Relaxed structures: Mo3VS4Te4

One point defect at a time was put into Mo3VS4Te4: S vacancy (next to 2 Mo and 1 V); Mo vacancy (4-fold site). The perfect cell has 24 atoms. Its lattice was held, and the atoms relaxed.

Mo3VS4Te4 (Imm2), relaxed in r2SCAN+rVV10:
{"group": "Imm2", "cell": {"a": 3.354, "b": 26.733, "c": 5.778}, "sites": [["Mo", "2b", 0, 0.5, 0.6443], ["Mo", "4d", 0, 0.25, 0.3817], ["S", "4d", 0, 0.0569, 0.2887], ["S", "4d", 0, 0.1965, 0.7142], ["Te", "4d", 0, 0.3222, 0.7155], ["Te", "4d", 0, 0.4339, 0.2825], ["V", "2a", 0, 0, 0.5902]]}

A neutral S vacancy (next to 2 Mo and 1 V) in Mo3VS4Te4 (Imm2), 24-atom cell, relaxed in r2SCAN+rVV10:
23
Lattice="-3.354 0 5.7778 -3.354 0 -5.7778 1.677 -13.3665 2.8889" pbc="T T T"
Mo -3.356 -6.69 -2.35
Te -1.67 -8.613 -1.388
S -1.682 -5.248 -1.386
Te -3.337 -1.795 -1.415
Mo -1.763 -13.343 -0.553
Mo -5.033 -6.681 0.535
Mo -1.68 -6.671 0.537
Te -1.643 -11.458 1.375
S -1.674 -1.49 1.407
S -3.355 -8.102 1.504
S -0.004 -8.105 1.502
Te -3.366 -4.741 1.5
Te 0.006 -4.747 1.505
V -3.352 -13.271 2.217
V 0.003 -13.306 2.521
Mo -3.357 -6.677 3.426
S -3.351 -12.362 4.198
S 0.003 -11.835 4.324
Te -1.689 -8.618 4.383
S -1.677 -5.251 4.392
Te -3.367 -1.796 4.363
Mo -1.584 -13.343 5.226
Te -1.706 -11.457 7.153

A neutral S vacancy (next to 2 Mo and 1 V) in Mo3VS4Te4 (Imm2), 24-atom cell, relaxed in rVV10 (doubtful: it relaxed to a cell whose proportions differ from the given one's by over 8%):
23
Lattice="-3.4038 0 5.8549 -3.4038 0 -5.8549 1.7019 -13.3819 2.9275" pbc="T T T"
Mo -3.405 -6.695 -2.41
Te -1.693 -8.654 -1.433
S -1.707 -5.236 -1.433
Te -3.387 -1.833 -1.408
Mo -1.798 -13.363 -0.531
Mo -5.107 -6.682 0.514
Mo -1.704 -6.671 0.516
Te -1.668 -11.446 1.428
S -3.404 -8.119 1.495
S -0.004 -8.123 1.493
Te -3.417 -4.704 1.493
Te 0.009 -4.711 1.499
S -1.7 -1.517 1.454
V -3.402 -13.298 2.279
V 0.002 -13.326 2.582
Mo -3.406 -6.681 3.444
S -3.401 -12.381 4.289
S 0.002 -11.833 4.409
Te -1.715 -8.66 4.415
S -1.701 -5.238 4.422
Te -3.416 -1.835 4.45
Mo -1.602 -13.363 5.326
Te -1.732 -11.445 7.284

A neutral Mo vacancy (4-fold site) in Mo3VS4Te4 (Imm2), 24-atom cell, relaxed in r2SCAN+rVV10:
23
Lattice="-3.354 0 5.7778 -3.354 0 -5.7778 1.677 -13.3665 2.8889" pbc="T T T"
Mo -3.358 -6.692 -2.68
Te -1.677 -8.604 -1.705
S -1.687 -5.243 -1.715
Te -3.345 -1.424 -1.372
Mo -5.037 -6.691 0.204
Mo -1.681 -6.675 0.209
V -5.011 0 0.185
V -1.686 0 0.19
S -3.354 -8.118 1.175
S -0.01 -8.124 1.174
Te -3.364 -4.753 1.153
Te 0 -4.763 1.184
Te -1.668 -11.943 1.517
S -1.789 -1.603 1.735
S -4.924 -1.576 1.758
Mo -3.334 0 2.57
Mo -3.36 -6.675 3.093
Te -1.687 -8.614 4.042
S -1.677 -5.249 4.064
S -3.247 -11.791 4.647
S -0.112 -11.764 4.624
Te -3.343 -1.732 4.711
Te -1.666 -11.634 7.599

A neutral Mo vacancy (4-fold site) in Mo3VS4Te4 (Imm2), 24-atom cell, relaxed in rVV10 (doubtful: it relaxed to a cell whose proportions differ from the given one's by over 8%):
23
Lattice="-3.4038 0 5.8549 -3.4038 0 -5.8549 1.7019 -13.3819 2.9275" pbc="T T T"
Mo -3.405 -6.7 -2.716
Te -1.7 -8.649 -1.727
S -1.71 -5.235 -1.739
Te -3.398 -1.476 -1.376
Mo -5.11 -6.699 0.205
Mo -1.704 -6.682 0.211
V -5.088 0 0.186
V -1.713 0 0.191
S -3.402 -8.141 1.189
S -0.008 -8.147 1.188
Te -3.412 -4.721 1.165
Te 0.002 -4.733 1.201
Te -1.696 -11.906 1.551
S -5.002 -1.595 1.78
S -1.81 -1.616 1.763
Mo -3.39 0 2.601
Mo -3.408 -6.683 3.133
Te -1.71 -8.661 4.092
S -1.7 -5.241 4.116
S -3.301 -11.787 4.707
S -0.108 -11.766 4.69
Te -3.397 -1.762 4.767
Te -1.695 -11.62 7.695
